Computed properties of HgZn2S3 (C2)

This crystal was modelled from HgZn2Te3 (C2; itself made from ZnTe by substitution) by replacing Te by S.

How was it computed?
We optimised the atoms and lattice with plane-wave r2SCAN in our DFT code, keeping the symmetry. We then ran the hybrid HSE06 (our DFT code) on the result.

Computing times, on virtual CPUs of a shared AMD EPYC server
Method | k-points | One run
r2SCAN (our DFT code) | 8×8×3 | 55 s on 1 CPU
r2SCAN+D3(BJ) (GPAW) | 8×8×3 | not given
TASK (GPAW) | 8×8×3 | not given
r2SCANh (VASP) | 5×5×2 | not given
HSE06 (our DFT code) | 5×5×2 | 53 s on 1 CPU
One run is the wall time to compute the 6-atom cell from scratch, at fixed geometry with those k-points, plus any analysis of its bands, orbitals and charges, which differs between methods.

Spin-orbit coupling is left out of the properties listed below, though the crystal holds Hg. The formation energy's elemental references include the S8 molecule. For the thermal conductivity, force constants were fitted to randomly displaced supercells, with k-meshes of their own, for the phonons' Boltzmann equation with three-phonon, four-phonon and isotope scattering. The crystal is perfect, ordered and at its 0 K volume, and conduction and scattering by electrons are left out. With r2SCAN or PBEsol, half of about 90 measured crystals came within a fifth and nine in ten within a factor of 2, not counting the softest and most anharmonic, for which no value is given. Heat that tunnels between modes is added, by Wigner's formula. A random alloy can conduct several times less than an ordered one, and tens of times less if its masses differ widely. A learned potential lacks long-range dipole forces, and is typically 10 to 25% from DFT.

Where are the atoms?
Monoclinic, C2 (No. 5), with a = 6.877 Å, b = 3.775 Å, c = 9.197 Å, β = 94.9°
Zn 4c (0.277, 0.711, 0.155)
S 4c (0.249, 0.213, 0.306), 2a (0, 0.468, 0)
Hg 2b (0, 0.683, 1/2)

What does the calculation predict?
Method | Band gap (eV) | Formation energy (eV/atom) | Volume per atom (Å³) | Mean lattice thermal conductivity at 300 K (W/(m K))
r2SCAN | 1.68 | −0.610 | 19.82 | 3.32
HSE06 | 2.24 | n/a | n/a | n/a

In r2SCAN the gap is indirect; the valence edge is mainly S p; the conduction edge is mainly Zn s and S s. The machine-learned potential PET-OMat-S disagrees on the mean lattice thermal conductivity at 300 K, giving 2.18 W/(m K). The force field Stillinger-Weber has no result, as it relaxes the crystal to another structure.

What is known of its stability?
At 0 K, r2SCAN finds no imaginary vibration at the zone centre.